Relaxed structures: Hf2W2N3

In Hf2W2N3, every W atom was replaced by Ti, V or Nb. Each began in the structure of Hf2W2N3, and the atoms and the lattice relaxed within its symmetry.

Hf2W2N3 (Imm2), relaxed in AM05 (VASP):
{"group": "Imm2", "cell": {"a": 4.334, "b": 4.373, "c": 8.596}, "sites": [["Hf", "2a", 0, 0, 0.7503], ["Hf", "2b", 0, 0.5, 0.505], ["N", "2a", 0, 0, 0.4899], ["N", "2b", 0, 0.5, 0.2555], ["N", "2b", 0, 0.5, 0.7606], ["W", "2a", 0, 0, 0.2284], ["W", "2b", 0, 0.5, 0.0102]]}

Hf2W2N3 (Imm2), relaxed in r2SCAN+SOC (our DFT code):
{"group": "Imm2", "cell": {"a": 4.369, "b": 4.407, "c": 8.693}, "sites": [["Hf", "2a", 0, 0, 0.7516], ["Hf", "2b", 0, 0.5, 0.5055], ["N", "2a", 0, 0, 0.4888], ["N", "2b", 0, 0.5, 0.258], ["N", "2b", 0, 0.5, 0.7618], ["W", "2a", 0, 0, 0.2224], ["W", "2b", 0, 0.5, 0.012]]}

Hf2Ti2N3 (Imm2), relaxed in PBEsol (our DFT code):
{"group": "Imm2", "cell": {"a": 4.27, "b": 4.435, "c": 8.785}, "sites": [["Hf", "2a", 0, 0, 0.7395], ["Hf", "2b", 0, 0.5, 0.4994], ["N", "2a", 0, 0, 0.4983], ["N", "2b", 0, 0.5, 0.2457], ["N", "2b", 0, 0.5, 0.7509], ["Ti", "2a", 0, 0, 0.2681], ["Ti", "2b", 0, 0.5, 0.998]]}

Hf2Ti2N3 (Imm2), relaxed in r2SCAN+SOC (our DFT code):
{"group": "Imm2", "cell": {"a": 4.279, "b": 4.472, "c": 8.846}, "sites": [["Hf", "2a", 0, 0, 0.7401], ["Hf", "2b", 0, 0.5, 0.4994], ["N", "2a", 0, 0, 0.4992], ["N", "2b", 0, 0.5, 0.2463], ["N", "2b", 0, 0.5, 0.7495], ["Ti", "2a", 0, 0, 0.2679], ["Ti", "2b", 0, 0.5, 0.9974]]}

Hf2V2N3 (Imm2), relaxed in PBEsol (our DFT code):
{"group": "Imm2", "cell": {"a": 4.231, "b": 4.368, "c": 8.555}, "sites": [["Hf", "2a", 0, 0, 0.7432], ["Hf", "2b", 0, 0.5, 0.4995], ["N", "2a", 0, 0, 0.499], ["N", "2b", 0, 0.5, 0.2394], ["N", "2b", 0, 0.5, 0.7521], ["V", "2a", 0, 0, 0.2691], ["V", "2b", 0, 0.5, 0.9976]]}

Hf2V2N3 (Imm2), relaxed in r2SCAN+SOC (our DFT code):
{"group": "Imm2", "cell": {"a": 4.259, "b": 4.388, "c": 8.605}, "sites": [["Hf", "2a", 0, 0, 0.7439], ["Hf", "2b", 0, 0.5, 0.4993], ["N", "2a", 0, 0, 0.5004], ["N", "2b", 0, 0.5, 0.24], ["N", "2b", 0, 0.5, 0.7507], ["V", "2a", 0, 0, 0.2689], ["V", "2b", 0, 0.5, 0.9968]]}

Hf2Nb2N3 (Imm2), relaxed in PBEsol (our DFT code):
{"group": "Imm2", "cell": {"a": 4.41, "b": 4.446, "c": 8.814}, "sites": [["Hf", "2a", 0, 0, 0.7453], ["Hf", "2b", 0, 0.5, 0.4993], ["N", "2a", 0, 0, 0.5045], ["N", "2b", 0, 0.5, 0.2464], ["N", "2b", 0, 0.5, 0.7462], ["Nb", "2a", 0, 0, 0.2596], ["Nb", "2b", 0, 0.5, 0.9988]]}

Hf2Nb2N3 (Imm2), relaxed in AM05 (VASP):
{"group": "Imm2", "cell": {"a": 4.417, "b": 4.439, "c": 8.825}, "sites": [["Hf", "2a", 0, 0, 0.7451], ["Hf", "2b", 0, 0.5, 0.499], ["N", "2a", 0, 0, 0.5062], ["N", "2b", 0, 0.5, 0.2472], ["N", "2b", 0, 0.5, 0.7439], ["Nb", "2a", 0, 0, 0.2601], ["Nb", "2b", 0, 0.5, 0.9985]]}

Hf2Nb2N3 (Imm2), relaxed in r2SCAN+SOC (our DFT code):
{"group": "Imm2", "cell": {"a": 4.446, "b": 4.468, "c": 8.851}, "sites": [["Hf", "2a", 0, 0, 0.7474], ["Hf", "2b", 0, 0.5, 0.4993], ["N", "2a", 0, 0, 0.5061], ["N", "2b", 0, 0.5, 0.2467], ["N", "2b", 0, 0.5, 0.7444], ["Nb", "2a", 0, 0, 0.2576], ["Nb", "2b", 0, 0.5, 0.9984]]}

Hf2Nb2N3 (Imm2), held on the lattice of Hf2W2N3, relaxed in r2SCAN (our DFT code):
{"group": "Imm2", "cell": {"a": 4.37, "b": 4.409, "c": 8.689}, "sites": [["Hf", "2a", 0, 0, 0.7496], ["Hf", "2b", 0, 0.5, 0.5], ["N", "2a", 0, 0, 0.5045], ["N", "2b", 0, 0.5, 0.2477], ["N", "2b", 0, 0.5, 0.7464], ["Nb", "2a", 0, 0, 0.2527], ["Nb", "2b", 0, 0.5, 0.9992]]}

Hf2Nb2N3 (Imm2), held on the lattice of Hf2W2N3, relaxed in PBEsol (our DFT code):
{"group": "Imm2", "cell": {"a": 4.347, "b": 4.389, "c": 8.626}, "sites": [["Hf", "2a", 0, 0, 0.748], ["Hf", "2b", 0, 0.5, 0.4997], ["N", "2a", 0, 0, 0.5034], ["N", "2b", 0, 0.5, 0.2471], ["N", "2b", 0, 0.5, 0.7476], ["Nb", "2a", 0, 0, 0.2548], ["Nb", "2b", 0, 0.5, 0.9993]]}

Hf2Nb2N3 (Imm2), held on the lattice of Hf2W2N3, relaxed in r2SCAN+SOC (our DFT code):
{"group": "Imm2", "cell": {"a": 4.369, "b": 4.407, "c": 8.693}, "sites": [["Hf", "2a", 0, 0, 0.7496], ["Hf", "2b", 0, 0.5, 0.4999], ["N", "2a", 0, 0, 0.5048], ["N", "2b", 0, 0.5, 0.2476], ["N", "2b", 0, 0.5, 0.7461], ["Nb", "2a", 0, 0, 0.253], ["Nb", "2b", 0, 0.5, 0.9991]]}
